Computed properties of In2Ga3AlAsP5 (Cm)

In2Ga3AlAsP5 was built from In2Ga3AlP6 (Cm; itself made from InP by substitution) by replacing 16.7% of the P by As in an ordered pattern.

We optimised the atoms and lattice with plane-wave PBEsol in VASP, keeping the symmetry. We then ran rSCAN (VASP) on the result. For comparison we relaxed it with the machine-learned potential MACE-MPA-0.

Computing times, on virtual CPUs of a shared server
Method | k-points | One run
PBEsol (VASP) | 7×7×3 | 3 min on 4 CPUs
rSCAN (VASP) | 7×7×3 | 4.7 min on 6 CPUs
MACE-MPA-0 | n/a | under 1 s on 1 CPU
One run is the wall time to compute the 12-atom cell from scratch, at fixed geometry with those k-points, plus any analysis of its bands, orbitals and charges, which differs between methods.

The formation energy's elemental references include orthorhombic P.

data_In2Ga3AlAsP5
_symmetry_space_group_name_H-M 'Cm'
_symmetry_Int_Tables_number 8
_cell_length_a 14.758
_cell_length_b 3.953
_cell_length_c 9.487
_cell_angle_alpha 90
_cell_angle_beta 105.85
_cell_angle_gamma 90
loop_
_atom_site_label
_atom_site_fract_x
_atom_site_fract_y
_atom_site_fract_z
Al1 0.7153 0 0.9467
As1 0.8364 0 0.8163
P1 0.2277 0 0.0911
P2 0.5236 0 0.1616
P3 0.9038 0 0.4482
P4 0.1807 0 0.4824
P5 0.576 0 0.7521
Ga1 0.1141 0 0.2267
Ga2 0.7737 0 0.5513
Ga3 0.0594 0 0.6073
In1 0.3885 0 0.2792
In2 0.4507 0 0.8871

At 0 K, MACE-MPA-0 finds no imaginary vibration in a supercell of 24 atoms. Its PBEsol energy of mixing from In2Ga3AlP6 and In2Ga3AlAs6 in the Cm structure is +7 meV/atom.

Band gap (eV): PBEsol gives 0.99, rSCAN gives 1.43
Formation energy (eV/atom): PBEsol gives −0.325, MACE-MPA-0 gives −0.362
Volume per atom (Å³): PBEsol gives 22.18, MACE-MPA-0 gives 23.15
Bulk modulus (GPa): MACE-MPA-0 gives 75
Harmonic-mean electron mass (m_e): PBEsol gives 0.116, rSCAN gives 0.209

In PBEsol the gap is direct; the valence edge is mainly P p and As p; the conduction edge is mainly Ga s and P s.